Relaxed structures: PbTiTe3

In a sheet of PbTiTe3, every Te atom was replaced by S or Se. Each began in the structure of PbTiTe3, and the atoms and the in-plane lattice relaxed within its symmetry.

A sheet of PbTiTe3, relaxed in rev-vdW-DF2 (VASP):
5
Lattice="3.9417 0 0 -1.9708 3.4136 0 0 0 20.9005" pbc="T T F"
Te 0 2.276 6.394
Ti 1.971 1.138 8.036
Te 0 0 9.689
Pb 0 2.276 12.609
Te 1.971 1.138 14.532

A sheet of PbTiS3, relaxed in rev-vdW-DF2 (VASP):
5
Lattice="3.5611 0 0 -1.7806 3.084 0 0 0 20.0859" pbc="T T F"
S 0 2.056 6.422
Ti 1.781 1.028 7.764
S 0 0 9.144
Pb 0 2.056 12.15
S 1.781 1.028 13.8

A sheet of PbTiSe3, relaxed in rev-vdW-DF2 (VASP):
5
Lattice="3.6979 0 0 -1.8489 3.2024 0 0 0 20.4832" pbc="T T F"
Se 0 2.135 6.429
Ti 1.849 1.067 7.894
Se 0 0 9.39
Pb 0 2.135 12.37
Se 1.849 1.067 14.137
